Relaxed structures: PbTi3O7

In PbTi3O7, one Pb atom in 4 was replaced by Li or Au. All runs used one cell of 44 atoms, in which the atoms and the lattice relaxed.

Li substituting for Pb in PbTi3O7 (P21/m), 1 in 4, spin-polarized, relaxed in r2SCAN:
44
Lattice="0 -7.5388 0 6.6175 -3.7694 0.0675 -1.4173 3.7694 10.6574" pbc="T T T"
O 1.095 -6.652 0.657
O 1.095 -2.772 0.657
O 3.168 -8.481 0.81
O 3.13 -4.712 0.823
Ti 2.824 -6.579 1.163
Ti 2.824 -2.845 1.163
Li 5.299 -8.481 1.283
Pb -0.187 -0.942 1.654
O 4.782 -6.67 1.922
O 4.782 -2.754 1.922
O 2.527 -6.629 3.087
O 2.527 -2.795 3.087
Ti 4.542 -6.621 3.699
Ti 4.542 -2.803 3.699
O -0.178 -2.781 3.963
O -0.178 0.896 3.963
O 4.415 -4.712 4.119
O 4.451 -8.481 4.171
Ti 1.441 -6.595 4.637
Ti 1.441 -2.829 4.637
O 1.67 -4.712 5.13
O 1.697 -0.942 5.159
O 3.543 -6.596 5.598
O 3.543 -2.828 5.598
Ti 3.815 -4.712 6.061
Ti 3.805 -0.942 6.092
O 0.795 -2.825 6.6
O 0.795 0.941 6.6
O 5.411 -8.481 6.833
O 5.419 -4.712 6.82
Ti 0.716 -4.712 6.982
Ti 0.722 -0.942 6.985
O 2.679 -4.712 7.604
O 2.692 -0.942 7.645
O 0.461 -4.712 8.823
O 0.458 -0.942 8.84
Pb -1.144 -2.784 9.237
Pb -1.144 0.899 9.237
Ti 2.342 -4.712 9.542
Ti 2.397 -0.942 9.581
O 2.186 -2.823 9.879
O 2.186 0.938 9.879
O 4.183 -4.712 9.982
O 4.216 -0.942 10.057

Li substituting for Pb in PbTi3O7 (P21/m), 1 in 4, spin-polarized, relaxed in PBEsol (doubtful):
44
Lattice="0 -7.5196 0 6.5986 -3.7598 0.0694 -1.4098 3.7598 10.6258" pbc="T T T"
O 1.092 -6.641 0.668
O 1.092 -2.758 0.668
O 3.173 -8.46 0.814
O 3.122 -4.7 0.825
Ti 2.822 -6.564 1.161
Ti 2.822 -2.835 1.161
Li 5.284 -8.46 1.27
Pb -0.201 -0.94 1.646
O 4.771 -6.649 1.915
O 4.771 -2.75 1.915
O 2.524 -6.614 3.081
O 2.524 -2.786 3.081
Ti 4.528 -6.602 3.693
Ti 4.528 -2.797 3.693
O -0.175 -2.761 3.948
O -0.175 0.881 3.948
O 4.402 -4.7 4.11
O 4.45 -8.46 4.164
Ti 1.442 -6.58 4.626
Ti 1.442 -2.82 4.626
O 1.667 -4.7 5.113
O 1.704 -0.94 5.147
O 3.53 -6.579 5.585
O 3.53 -2.82 5.585
Ti 3.802 -4.7 6.047
Ti 3.79 -0.94 6.076
O 0.788 -2.818 6.58
O 0.788 0.938 6.58
O 5.394 -8.46 6.828
O 5.403 -4.7 6.816
Ti 0.718 -4.7 6.959
Ti 0.726 -0.94 6.964
O 2.668 -4.7 7.578
O 2.68 -0.94 7.621
O 0.457 -4.7 8.803
O 0.459 -0.94 8.82
Pb -1.123 -2.783 9.201
Pb -1.123 0.903 9.201
Ti 2.343 -4.7 9.518
Ti 2.385 -0.94 9.556
O 2.175 -2.816 9.849
O 2.175 0.936 9.849
O 4.173 -4.7 9.932
O 4.206 -0.94 10.003

Li substituting for Pb in PbTi3O7 (P21/m), 1 in 4, spin-polarized, relaxed in r2SCAN+rVV10:
44
Lattice="0 -7.5303 0 6.5887 -3.7652 0.0679 -1.4099 3.7652 10.6113" pbc="T T T"
O 1.071 -6.616 0.651
O 1.071 -2.797 0.651
O 3.121 -8.472 0.808
O 3.125 -4.706 0.83
Ti 2.804 -6.571 1.152
Ti 2.804 -2.842 1.152
Li 5.374 -8.472 1.29
Pb -0.175 -0.941 1.647
O 4.768 -6.67 1.898
O 4.768 -2.743 1.898
O 2.514 -6.622 3.071
O 2.514 -2.791 3.071
Ti 4.521 -6.614 3.671
Ti 4.521 -2.799 3.671
O -0.179 -2.782 3.947
O -0.179 0.899 3.947
O 4.43 -8.472 4.146
O 4.395 -4.706 4.09
Ti 1.438 -6.587 4.623
Ti 1.438 -2.826 4.623
O 1.669 -4.706 5.11
O 1.693 -0.941 5.137
O 3.524 -6.588 5.576
O 3.524 -2.825 5.576
Ti 3.795 -4.706 6.03
Ti 3.786 -0.941 6.06
O 0.794 -2.822 6.581
O 0.794 0.94 6.581
O 5.39 -8.472 6.806
O 5.396 -4.706 6.795
Ti 0.715 -4.706 6.96
Ti 0.721 -0.941 6.964
O 2.671 -4.706 7.578
O 2.685 -0.941 7.617
O 0.45 -4.706 8.798
O 0.452 -0.941 8.815
Pb -1.151 -2.781 9.181
Pb -1.151 0.898 9.181
Ti 2.33 -4.706 9.513
Ti 2.387 -0.941 9.547
O 2.175 -2.82 9.834
O 2.175 0.937 9.834
O 4.169 -4.706 9.946
O 4.207 -0.941 10.02

Au substituting for Pb in PbTi3O7 (P21/m), 1 in 4, spin-polarized, relaxed in r2SCAN:
44
Lattice="0 -7.5293 0 6.5813 -3.7647 0.0677 -1.4086 3.7647 10.7328" pbc="T T T"
O 2.774 -8.471 0.798
O 0.947 -6.342 0.779
O 0.947 -3.07 0.779
O 3.192 -4.706 0.938
Ti 2.752 -6.565 1.188
Ti 2.752 -2.846 1.188
Au 6.217 -8.471 1.518
Pb 6.322 -4.706 1.642
O 4.774 -6.809 1.92
O 4.774 -2.603 1.92
O 2.541 -6.61 3.118
O 2.541 -2.802 3.118
Ti 4.522 -6.624 3.741
Ti 4.522 -2.788 3.741
O -0.164 -2.756 3.958
O -0.164 0.874 3.958
O 4.408 -4.706 4.104
O 4.445 -8.471 4.229
Ti 1.441 -6.593 4.675
Ti 1.441 -2.819 4.675
O 1.672 -4.706 5.134
O 1.728 -0.941 5.195
O 3.547 -6.583 5.618
O 3.547 -2.829 5.618
Ti 3.796 -4.706 6.106
Ti 3.788 -0.941 6.14
O 0.802 -2.814 6.613
O 0.802 0.932 6.613
O 5.39 -8.471 6.852
O 5.396 -4.706 6.863
Ti 0.749 -4.706 7.022
Ti 0.762 -0.941 7.062
O 2.663 -4.706 7.624
O 2.715 -0.941 7.728
O 0.462 -4.706 8.816
O 0.486 -0.941 8.872
Pb 5.369 -6.541 9.209
Pb 5.369 -2.871 9.209
Ti 2.258 -4.706 9.65
Ti 2.36 -0.941 9.699
O 4.034 -4.706 9.877
O 2.068 -2.812 10.032
O 2.068 0.93 10.032
O 4.145 -0.941 10.174

Au substituting for Pb in PbTi3O7 (P21/m), 1 in 4, spin-polarized, relaxed in PBEsol:
44
Lattice="0 -7.5035 0 6.5551 -3.7518 0.0725 -1.3949 3.7518 10.7048" pbc="T T T"
O 2.737 -8.441 0.795
O 0.936 -6.306 0.803
O 0.936 -3.074 0.803
O 3.194 -4.69 0.944
Ti 2.75 -6.545 1.189
Ti 2.75 -2.835 1.189
Au 6.183 -8.441 1.502
Pb 6.297 -4.69 1.646
O 4.755 -6.809 1.908
O 4.755 -2.57 1.908
O 2.539 -6.59 3.116
O 2.539 -2.79 3.116
Ti 4.508 -6.602 3.736
Ti 4.508 -2.777 3.736
O -0.156 -2.731 3.937
O -0.156 0.855 3.937
O 4.393 -4.69 4.094
O 4.442 -8.441 4.228
Ti 1.445 -6.573 4.664
Ti 1.445 -2.807 4.664
O 1.672 -4.69 5.121
O 1.737 -0.938 5.188
O 3.534 -6.56 5.605
O 3.534 -2.819 5.605
Ti 3.781 -4.69 6.094
Ti 3.77 -0.938 6.129
O 0.796 -2.804 6.593
O 0.796 0.928 6.593
O 5.371 -8.441 6.851
O 5.378 -4.69 6.86
Ti 0.748 -4.69 6.996
Ti 0.765 -0.938 7.044
O 2.655 -4.69 7.606
O 2.709 -0.938 7.713
O 0.461 -4.69 8.793
O 0.493 -0.938 8.857
Pb -1.186 -2.769 9.12
Pb -1.186 0.893 9.12
Ti 2.248 -4.69 9.622
Ti 2.356 -0.938 9.679
O 4.025 -4.69 9.837
O 2.062 -2.803 10.008
O 2.062 0.927 10.008
O 4.144 -0.938 10.139

Au substituting for Pb in PbTi3O7 (P21/m), 1 in 4, spin-polarized, relaxed in r2SCAN+rVV10:
44
Lattice="0 -7.5222 0 6.5576 -3.7611 0.0687 -1.4014 3.7611 10.6809" pbc="T T T"
O 2.76 -8.462 0.799
O 0.938 -6.337 0.765
O 0.938 -3.066 0.765
O 3.179 -4.701 0.939
Ti 2.743 -6.559 1.177
Ti 2.743 -2.844 1.177
Au 6.204 -8.462 1.513
Pb 6.327 -4.701 1.648
O 4.76 -6.798 1.898
O 4.76 -2.605 1.898
O 2.527 -6.605 3.101
O 2.527 -2.797 3.101
Ti 4.504 -6.618 3.715
Ti 4.504 -2.785 3.715
O -0.167 -2.753 3.942
O -0.167 0.873 3.942
O 4.387 -4.701 4.077
O 4.424 -8.462 4.199
Ti 1.437 -6.587 4.659
Ti 1.437 -2.816 4.659
O 1.669 -4.701 5.111
O 1.723 -0.94 5.171
O 3.532 -6.577 5.594
O 3.532 -2.826 5.594
Ti 3.783 -4.701 6.07
Ti 3.773 -0.94 6.106
O 0.804 -2.812 6.594
O 0.804 0.931 6.594
O 5.377 -8.462 6.812
O 5.382 -4.701 6.825
Ti 0.746 -4.701 6.997
Ti 0.759 -0.94 7.038
O 2.659 -4.701 7.596
O 2.714 -0.94 7.699
O 0.451 -4.701 8.788
O 0.48 -0.94 8.845
Pb 5.337 -6.538 9.155
Pb 5.337 -2.865 9.155
Ti 2.256 -4.701 9.604
Ti 2.359 -0.94 9.657
O 4.03 -4.701 9.843
O 2.069 -2.81 9.977
O 2.069 0.93 9.977
O 4.142 -0.94 10.14
